Crystal record: Ba2Al (I4/mmm)

The starting structure is a calculated one from the Alexandria database (agm003278524).

Structure relaxed by PBEsol in our DFT code. Relaxed separately: the hybrid HSE06 (our DFT code).

Computing times, on virtual CPUs of a shared AMD EPYC server
Method | k-points | One run
PBEsol (our DFT code) | 10×10×10 | 33 s on 1 CPU
r2SCAN (our DFT code) | 10×10×10 | 49 s on 2 CPUs
HSE06 (our DFT code) | 8×8×8 | 35 s on 4 CPUs
One run is the wall time to compute the 3-atom cell from scratch, at fixed geometry with those k-points, plus any analysis of its bands, orbitals and charges, which differs between methods.

The plasma energy is the unscreened one, from the bands' slopes on the Fermi surface, which was sampled on a fine grid of its own, and not on the k-mesh. It is not the plasmon's energy, which is shifted by transitions between bands. Among metals that have been measured, Drude fits to optical data mostly come within 10% of such values for simple and noble metals. They are up to about 40% lower for transition metals and their compounds, and lower still for strongly correlated ones. The mean over directions is a root mean square, and can be far from the value in any one direction: here the values in the basal plane and along c differ by a factor of up to 1.7. The resistivity is only the part that phonons cause in a perfect, ordered crystal, by the Boltzmann equation with harmonic phonons and no thermal expansion. In tests, half of 74 compounds measured 1.1 to 2 times r2SCAN's value, or 1.2 to 2.1 times PBEsol's, in part from their defects. A quarter measured more, carbides often several times as much, and a few about a third less than was computed. The mean over directions is the inverse of the mean conductivity, and is near a polycrystal's value. HSE06 tends to make a metal's bands too wide and its moments too large, so a GGA is often nearer to measurement.

data_Ba2Al
_symmetry_space_group_name_H-M 'I4/mmm'
_symmetry_Int_Tables_number 139
_cell_length_a 4.151
_cell_length_b 4.151
_cell_length_c 14.364
_cell_angle_alpha 90
_cell_angle_beta 90
_cell_angle_gamma 90
loop_
_atom_site_label
_atom_site_fract_x
_atom_site_fract_y
_atom_site_fract_z
Al1 0 0 0
Ba1 0 0 0.3712

Method | Formation energy (eV/atom) | Volume per atom (Å³) | Resistivity from phonons at 300 K (mean over directions), in μΩ cm | Drude plasma energy (mean over directions), in eV
PBEsol | −0.096 | 41.25 | 38.5 | 3.41
HSE06 | −0.096 | 45.68 | n/a | n/a

It has no band gap in PBEsol, and the states at the Fermi level are mainly Ba d and Al p. It has none in HSE06 either. Local-orbital LDA in the program SIESTA disagrees on the volume per atom, giving 37.92 Å³.

At 0 K, PBEsol finds no imaginary vibration in a supercell of 81 atoms.